Relaxed structures: Hf2Sn2S3Se5

In a sheet of Hf2Sn2S3Se5, every Sn atom was replaced by V or Zr. Each began in the structure of Hf2Sn2S3Se5, and the atoms and the in-plane lattice relaxed within its symmetry.

A sheet of Hf2Sn2S3Se5, relaxed in PBEsol (VASP):
12
Lattice="3.7082 0 0 0 12.8724 0 0 0 16.3722" pbc="T T F"
Se 0 4.253 6.449
Se 1.854 7.562 6.635
S 1.854 0.911 6.791
S 0 10.808 6.862
Hf 1.854 3.105 7.962
Sn 0 6.412 8.208
Hf 0 0.058 8.301
Sn 1.854 9.722 8.289
S 0 2.263 9.477
Se 1.854 5.207 9.705
Se 0 8.58 9.859
Se 1.854 11.918 9.925

A sheet of Hf2V2S3Se5, spin-polarized, relaxed in PBEsol (VASP):
12
Lattice="3.448 0 0 0 11.9391 0 0 0 16.4079" pbc="T T F"
Se 0 4.176 6.566
Se 1.724 7.004 6.63
S 1.724 0.949 6.732
S 0 9.75 6.853
Hf 1.724 3.036 8.19
V 0 6.151 8.209
V 1.724 8.816 8.228
Hf 0 11.83 8.187
S 0 2.004 9.654
Se 1.724 5.146 9.75
Se 0 7.953 9.818
Se 1.724 10.79 9.876

A sheet of Hf2Zr2S3Se5, relaxed in PBEsol (VASP):
12
Lattice="3.6826 0 0 0 12.7375 0 0 0 16.4997" pbc="T T F"
Se 0 4.203 6.619
Se 1.841 7.484 6.651
S 1.841 1.001 6.855
S 0 10.666 6.892
Hf 1.841 3.122 8.219
Zr 0 6.352 8.218
Hf 0 0.025 8.281
Zr 1.841 9.596 8.286
S 0 2.157 9.644
Se 1.841 5.251 9.807
Se 0 8.463 9.869
Se 1.841 11.734 9.91

A sheet of Hf2V2S3Se5, held on the lattice of Hf2Sn2S3Se5, spin-polarized, relaxed in PBEsol (VASP):
12
Lattice="3.7127 0 0 0 12.8668 0 0 0 16.3722" pbc="T T F"
Se 0 4.442 6.681
S 1.856 0.96 6.787
Se 1.856 7.496 6.824
S 0 10.541 6.97
Hf 1.856 3.176 8.064
V 1.856 9.614 8.076
Hf 0 12.819 8.207
V 0 6.688 8.376
S 0 2.133 9.499
Se 1.856 5.472 9.568
Se 0 8.65 9.686
Se 1.856 11.642 9.724
